Relaxed structures: H2CdF4

Hydrostatic pressure was applied to H2CdF4. The atoms and the lattice relaxed at each pressure.

H2CdF4 (C2/m), relaxed in PBEsol (GPAW):
{"group": "C2/m", "cell": {"a": 10.402, "b": 3.917, "c": 3.921, "beta": 111.8}, "sites": [["Cd", "2a", 0, 0, 0], ["F", "4i", 0.1316, 0, 0.6298], ["F", "4i", 0.1317, 0.5, 0.1298], ["H", "4i", 0.2499, 0, 0.7494]]}

H2CdF4 (C2/m), at 2.5 GPa, relaxed in PBEsol (GPAW):
{"group": "C2/m", "cell": {"a": 9.63, "b": 3.863, "c": 3.85, "beta": 102.77}, "sites": [["Cd", "2a", 0, 0, 0], ["F", "4i", 0.1354, 0.5, 0.0881], ["F", "4i", 0.1364, 0, 0.5841], ["H", "4i", 0.2467, 0.5, 0.2654]]}

H2CdF4 (C2/m), at 2.5 GPa, relaxed in r2SCAN (VASP):
{"group": "C2/m", "cell": {"a": 9.491, "b": 3.878, "c": 3.843, "beta": 101.31}, "sites": [["Cd", "2a", 0, 0, 0], ["F", "4i", 0.1379, 0.5, 0.0803], ["F", "4i", 0.1393, 0, 0.5734], ["H", "4i", 0.2451, 0.5, 0.2677]]}

H2CdF4 (C2/m), at 2.5 GPa, relaxed in LDA (SIESTA):
{"group": "C2/m", "cell": {"a": 9.02, "b": 3.787, "c": 3.727, "beta": 97.04}, "sites": [["Cd", "2a", 0, 0, 0], ["F", "4i", 0.1411, 0.5, 0.0607], ["F", "4i", 0.1439, 0, 0.5511], ["H", "4i", 0.2402, 0.5, 0.2777]]}

H2CdF4 (C2/m), at 5 GPa, relaxed in PBEsol (GPAW):
{"group": "C2/m", "cell": {"a": 9.341, "b": 3.825, "c": 3.792, "beta": 99.96}, "sites": [["Cd", "2a", 0, 0, 0], ["F", "4i", 0.1382, 0.5, 0.0742], ["F", "4i", 0.1398, 0, 0.5681], ["H", "4i", 0.2442, 0.5, 0.2698]]}

H2CdF4 (C2/m), at 5 GPa, relaxed in r2SCAN (VASP):
{"group": "C2/m", "cell": {"a": 9.273, "b": 3.844, "c": 3.791, "beta": 99.34}, "sites": [["Cd", "2a", 0, 0, 0], ["F", "4i", 0.1401, 0.5, 0.0702], ["F", "4i", 0.1419, 0, 0.5619], ["H", "4i", 0.2432, 0.5, 0.2705]]}

H2CdF4 (C2/m), at 5 GPa, relaxed in LDA (SIESTA):
{"group": "C2/m", "cell": {"a": 8.895, "b": 3.76, "c": 3.689, "beta": 96.03}, "sites": [["Cd", "2a", 0, 0, 0], ["F", "4i", 0.1426, 0.5, 0.0544], ["F", "4i", 0.1459, 0, 0.5443], ["H", "4i", 0.2388, 0.5, 0.2794]]}

H2CdF4 (C2/m), at 7.5 GPa, relaxed in PBEsol (GPAW):
{"group": "C2/m", "cell": {"a": 9.155, "b": 3.791, "c": 3.748, "beta": 98.31}, "sites": [["Cd", "2a", 0, 0, 0], ["F", "4i", 0.1403, 0.5, 0.0651], ["F", "4i", 0.1422, 0, 0.5582], ["H", "4i", 0.2427, 0.5, 0.2723]]}

H2CdF4 (C2/m), at 7.5 GPa, relaxed in r2SCAN (VASP):
{"group": "C2/m", "cell": {"a": 9.118, "b": 3.815, "c": 3.747, "beta": 97.98}, "sites": [["Cd", "2a", 0, 0, 0], ["F", "4i", 0.1416, 0.5, 0.0633], ["F", "4i", 0.144, 0, 0.5539], ["H", "4i", 0.2417, 0.5, 0.2723]]}

H2CdF4 (C2/m), at 7.5 GPa, relaxed in LDA (SIESTA):
{"group": "C2/m", "cell": {"a": 8.794, "b": 3.736, "c": 3.659, "beta": 95.22}, "sites": [["Cd", "2a", 0, 0, 0], ["F", "4i", 0.1437, 0.5, 0.0504], ["F", "4i", 0.1474, 0, 0.5394], ["H", "4i", 0.2377, 0.5, 0.2809]]}
